Relaxed structures: LaCuAuGe2

One point defect at a time was put into LaCuAuGe2: Cu vacancy; Au-on-La antisite; La interstitial. The perfect cell has 25 atoms. Its lattice was held, and the atoms relaxed.

A neutral Cu vacancy in LaCuAuGe2 (I-4m2), 25-atom cell, relaxed in r2SCAN:
{"group": "I-4", "cell": {"a": 9.654, "c": 10.481}, "sites": [["Au", "2b", 0, 0, 0.5], ["Au", "8g", 0.0985, 0.7034, 0.9979], ["Cu", "8g", 0.0962, 0.7011, 0.4991], ["Ge", "4f", 0, 0.5, 0.6306], ["Ge", "8g", 0.1008, 0.2031, 0.1308], ["Ge", "8g", 0.1023, 0.2008, 0.369], ["La", "2c", 0, 0.5, 0.25], ["La", "8g", 0.0996, 0.1983, 0.7525]]}

A neutral Cu vacancy in LaCuAuGe2 (I-4m2), 25-atom cell, relaxed in PBEsol:
{"group": "I-4", "cell": {"a": 9.548, "c": 10.419}, "sites": [["Au", "2b", 0, 0, 0.5], ["Au", "8g", 0.099, 0.7026, 0.9983], ["Cu", "8g", 0.0996, 0.7001, 0.4988], ["Ge", "4f", 0, 0.5, 0.6304], ["Ge", "8g", 0.0978, 0.1975, 0.1302], ["Ge", "8g", 0.101, 0.2014, 0.369], ["La", "2c", 0, 0.5, 0.25], ["La", "8g", 0.1001, 0.1994, 0.7507]]}

A neutral Au-on-La antisite in LaCuAuGe2 (I-4m2), 25-atom cell, relaxed in r2SCAN:
25
Lattice="-2.1587 6.476 -5.2403 6.476 2.1587 -5.2403 2.1587 -6.476 -5.2403" pbc="T T T"
Au 6.54 -0.054 -13.07
Cu 4.326 2.104 -13.139
Ge 6.39 2.093 -11.7
La 4.287 4.261 -10.462
La 4.313 -0.061 -10.36
Ge 2.149 -2.147 -9.252
Ge 2.267 6.476 -9.283
Ge 6.424 -2.142 -9.127
Ge 2.297 2.103 -9.071
Cu 1.955 4.292 -7.928
Au 4.24 -2.397 -7.77
Cu 2.048 -0.079 -7.836
Cu 6.428 0.027 -7.839
Au 0.06 2.082 -7.82
Au 4.597 2.162 -7.668
Ge 4.262 -0.098 -6.542
Ge -0.127 4.279 -6.473
Ge 4.025 4.323 -6.496
Ge 4.327 -4.491 -6.386
Au 1.989 -5.194 -5.456
La 2.189 2.098 -5.261
La 2.15 -2.147 -5.203
Ge 0.099 -0.003 -4
Cu -0.039 2.168 -2.771
Au 2.297 -0.087 -2.62

A neutral Au-on-La antisite in LaCuAuGe2 (I-4m2), 25-atom cell, relaxed in PBEsol:
25
Lattice="-2.1351 6.4052 -5.2097 6.4052 2.1351 -5.2097 2.1351 -6.4052 -5.2097" pbc="T T T"
Au 6.467 -0.048 -13.01
Cu 4.238 2.082 -13.044
Ge 6.304 2.069 -11.636
Ge 2.122 1.956 -11.53
La 4.247 4.211 -10.411
La 4.274 -0.052 -10.297
Ge 2.13 -2.115 -9.208
Ge 2.244 6.422 -9.242
Ge 6.351 -2.104 -9.064
Ge 2.323 2.095 -8.988
Cu 1.949 4.271 -7.889
Cu 2.023 -0.08 -7.784
Cu 6.363 0.036 -7.795
Au 0.072 2.04 -7.816
Au 4.195 -2.39 -7.734
Au 4.57 2.147 -7.601
Ge 4.207 -0.112 -6.523
Ge -0.116 4.215 -6.456
Ge 3.97 4.292 -6.453
Au 1.936 -5.2 -5.404
La 2.126 -2.135 -5.174
La 2.156 2.077 -5.242
Ge 0.109 0.005 -3.982
Cu -0.041 2.152 -2.729
Au 2.271 -0.075 -2.603

A neutral La interstitial in LaCuAuGe2 (I-4m2), 25-atom cell, relaxed in r2SCAN:
26
Lattice="-2.1587 6.476 -5.2403 6.476 2.1587 -5.2403 2.1587 -6.476 -5.2403" pbc="T T T"
Au 6.475 -0.006 -13.267
Cu 4.341 1.734 -13.208
Ge 6.49 2.096 -11.828
La 4.213 -0.035 -10.777
La 4.285 3.955 -10.792
Cu 4.316 6.471 -10.593
Ge 2.162 -1.885 -9.366
Ge 2.159 2.154 -9.431
Ge 2.151 6.192 -9.363
Ge 6.423 -2.734 -9.337
La 6.475 -0.005 -8.404
Au 4.296 -2.135 -8.052
Au -0.001 2.128 -8.078
Au 4.318 2.18 -8.078
Cu 2.004 0.147 -8.024
Cu 2.32 4.16 -8.024
Ge 4.317 -4.321 -6.728
Ge 4.181 0.036 -6.593
Ge 0.14 4.273 -6.596
Ge 4.306 4.37 -6.585
La 2.192 -6.123 -5.55
La 2.263 -2.133 -5.536
La 2.158 2.154 -5.478
Ge 0.051 0.564 -4.099
Au 2.176 -0.03 -2.811
Cu -0.024 2.573 -2.728

A neutral La interstitial in LaCuAuGe2 (I-4m2), 25-atom cell, relaxed in PBEsol:
26
Lattice="-2.1351 6.4052 -5.2097 6.4052 2.1351 -5.2097 2.1351 -6.4052 -5.2097" pbc="T T T"
Au 6.405 -0.005 -13.237
Cu 4.303 1.684 -13.089
Ge 6.415 2.038 -11.71
La 4.165 -0.034 -10.695
La 4.234 3.907 -10.719
Cu 4.272 6.4 -10.622
Ge 2.134 2.131 -9.355
Ge 2.138 -1.871 -9.344
Ge 2.133 6.134 -9.344
Ge 6.345 -2.763 -9.241
La 6.405 -0.004 -8.442
Au 4.244 -2.103 -8.006
Cu 1.964 0.12 -7.965
Au -0.019 2.071 -8.017
Au 4.288 2.188 -8.017
Cu 2.305 4.142 -7.965
Ge 4.27 -4.275 -6.693
Ge 4.125 0.051 -6.597
Ge 0.146 4.209 -6.597
Ge 4.26 4.357 -6.502
La 2.17 -6.052 -5.51
La 2.24 -2.11 -5.485
La 2.135 2.13 -5.46
Ge 0.06 0.62 -4.03
Au 2.161 -0.042 -2.797
Cu -0.033 2.578 -2.669
